Orthorhombic Pb4GeSn3 from first principles

This crystal was modelled from Si4GeSn3 (Cmm2; itself made from GeSi7 by substitution) by replacing Si by Pb.

How was it computed?
The geometry is from r2SCAN (our DFT code, 500 eV cutoff) under symmetry constraints. Single-point runs followed with MGGAC (VASP). Values from PBEsol (our DFT code) and the machine-learned potential SevenNet-0 follow a separate relaxation.

Computing times, on virtual CPUs of a shared AMD EPYC server
Method | k-points | One run
r2SCAN (our DFT code) | 6×6×6 | 2.2 min on 1 CPU
PBEsol (our DFT code) | 6×6×6 | 92 s on 1 CPU
r2SCAN+SOC (VASP) | 6×6×6 | not given
MGGAC (VASP) | 6×6×6 | not given
HSE06 (our DFT code) | 5×5×5 | 56 s on 6 CPUs
SevenNet-0 | n/a | under 1 s on 1 CPU
One run is the wall time to compute the 8-atom cell from scratch, at fixed geometry with those k-points, plus any analysis of its bands, orbitals and charges, which differs between methods.

MGGAC is a meta-GGA whose exchange comes from a model hole and depends on the kinetic energy density alone. The density of states is a broadened average over interpolated bands, and can be 20% or more from the value at the Fermi level itself.

What does the calculation predict?
Formation energy (eV/atom): r2SCAN gives 0.143, PBEsol gives 0.208, SevenNet-0 gives 0.173
Volume per atom (Å³): r2SCAN gives 36.87, PBEsol gives 36.35, SevenNet-0 gives 38.86
Density of states at E_F (states/eV per atom): r2SCAN gives 0.17, PBEsol gives 0.20, MGGAC gives 0.11
Highest phonon at Γ (cm⁻¹): r2SCAN gives 189, PBEsol gives 188, SevenNet-0 gives 178

It has no band gap in r2SCAN, and the states at the Fermi level are mainly Pb p and Sn p. It has none in HSE06 either. Local-orbital LDA in the program CP2K disagrees on the volume per atom, giving 33.56 Å³.

What is known of its stability?
At 0 K, r2SCAN finds no imaginary vibration at the zone centre, though PBEsol finds a vibration that is very soft or unstable. In r2SCAN it is unstable against its elements.

Where are the atoms?
The crystal is orthorhombic, Cmm2 (No. 35), with a = 9.320 Å, b = 9.419 Å, c = 6.721 Å. Its sites are Pb 4c (1/4, 1/4, 0.492), 4e (0, 0.241, 0.766); Ge 2a (0, 0, 0.007); Sn 4d (0.241, 0, 0.236), 2b (0, 1/2, 0.006).